Crystal record: In4Ga3AlP8 (P-4m2)

This crystal was modelled from In4Ga3AlSb8 (P-4m2; itself made from InGaSb2 by substitution) by replacing Sb by P.

The geometry is from r2SCAN (our DFT code, 500 eV cutoff) under symmetry constraints. Single-point runs followed with G0W0@HSE06 (VASP).

Computing times, on virtual CPUs of a shared AMD EPYC server
Method | k-points | One run
r2SCAN (our DFT code) | 6×6×1 | 68 s on 1 CPU
sX-LDA (VASP) | 4×4×1 | not given
HSE06 (VASP) | 4×4×1 | not given
G0W0@HSE06 (VASP) | 3×3×1 | not given
evGW@r2SCAN (VASP) | 3×3×1 | not given
One run is the wall time to compute the 16-atom cell from scratch, at fixed geometry with those k-points, plus any analysis of its bands, orbitals and charges, which differs between methods.

The G0W0@HSE06 gap is rough, as its basis and k-mesh aren't fully converged. The formation energy's elemental references include orthorhombic P. For the thermal conductivity, force constants were fitted to randomly displaced supercells, with k-meshes of their own, for the phonons' Boltzmann equation with three-phonon, four-phonon and isotope scattering. The crystal is perfect, ordered and at its 0 K volume, and conduction and scattering by electrons are left out. With r2SCAN or PBEsol, half of about 90 measured crystals came within a fifth and nine in ten within a factor of 2, not counting the softest and most anharmonic, for which no value is given. A random alloy can conduct several times less than an ordered one, and tens of times less if its masses differ widely. A learned potential lacks long-range dipole forces, and is typically 10 to 25% from DFT.

The crystal is tetragonal (P-4m2). Its primitive cell in POSCAR format:
In4Ga3AlP8
1.0
4.0076 0 0
0 4.0076 0
0 0 22.8287
Al Ga In P
1 3 4 8
Direct
0 0 0.5
0 0 0.75
0 0 0
0 0 0.25
0.5 0.5 0.875
0.5 0.5 0.125
0.5 0.5 0.375
0.5 0.5 0.625
0 0.5 0.8071
0.5 0 0.9428
0 0.5 0.0572
0.5 0 0.1929
0 0.5 0.3072
0.5 0 0.4431
0 0.5 0.5569
0.5 0 0.6928

At 0 K, r2SCAN finds no imaginary vibration at the zone centre.

Band gap (eV): r2SCAN gives 1.53, G0W0@HSE06 gives 2.17
Formation energy (eV/atom): r2SCAN gives −0.453
Volume per atom (Å³): r2SCAN gives 22.92
Mean lattice thermal conductivity at 300 K (W/(m K)): r2SCAN gives 38.9

In r2SCAN the gap is direct; the valence edge is mainly P p; the conduction edge is mainly P s and Ga s. evGW@r2SCAN tends to overestimate gaps. The self-consistent evGW@r2SCAN in the program VASP gives a band gap of 2.12 eV. PBEsol in our DFT code disagrees on the formation energy, giving −0.308 eV/atom. LDA in the program GPAW disagrees on the band gap, giving 0.90 eV.